Orthorhombic RbKAu2 from first principles

The starting structure is a calculated one from the Alexandria database (agm003624593).

VASP relaxed the cell in r2SCAN, with PBE PAW potentials (K_sv, Rb_sv, Au), a 450 eV cutoff, Gaussian smearing of 0.02 eV. That geometry also served for MGGAC (VASP). A copy was also relaxed with PBEsol (Quantum ESPRESSO) and the machine-learned potential PET-MAD-S 1.6.

Computing times, on virtual CPUs of a shared Intel Xeon server
Method | k-points | One run
r2SCAN (VASP) | 6×7×7 | not given
r2SCAN (GPAW) | 6×7×7 | not given
PBEsol (Quantum ESPRESSO) | 6×7×7 | 3.4 min on 2 CPUs
MGGAC (VASP) | 6×7×7 | not given
HSE06 (Quantum ESPRESSO) | 4×4×4 | 16 min on 16 CPUs
PET-MAD-S 1.6 | n/a | under 1 s on 1 CPU
One run is the wall time to compute the 4-atom cell from scratch, at fixed geometry with those k-points, plus any analysis of its bands, orbitals and charges, which differs between methods.

MGGAC is a meta-GGA whose exchange comes from a model hole and depends on the kinetic energy density alone.

The crystal is orthorhombic (Amm2). Its primitive cell in extended XYZ format, in Å:
4
Lattice="4.8196 0 0 0 2.3433 6.0715 0 -2.3433 6.0715" pbc="T T T"
K 2.41 0 8.722
Rb 0 0 0
Au 0 0 3.506
Au 2.41 0 5.118

Property | Method and value
Band gap (eV) | r2SCAN gives 0.30, PBEsol gives 0.00, MGGAC gives 0.00
Formation energy (eV/atom) | r2SCAN gives −0.336, PBEsol gives −0.163, PET-MAD-S 1.6 gives −0.299
Volume per atom (Å³) | r2SCAN gives 34.29, PBEsol gives 32.97, PET-MAD-S 1.6 gives 34.11
Bulk modulus (GPa) | PBEsol gives 18, PET-MAD-S 1.6 gives 17
Harmonic-mean electron mass (m_e) | r2SCAN gives 0.229
Harmonic-mean hole mass (m_e) | r2SCAN gives 0.31
Shear modulus (GPa) | PBEsol gives 8, PET-MAD-S 1.6 gives 8
Debye temperature from elasticity (K) | PBEsol gives 118, PET-MAD-S 1.6 gives 112
Highest TO phonon at Γ (cm⁻¹) | PBEsol gives 112, PET-MAD-S 1.6 gives 113

In r2SCAN the gap is nearly direct; the valence edge is mainly Au s.

At 0 K, PBEsol finds no imaginary vibration at the zone centre.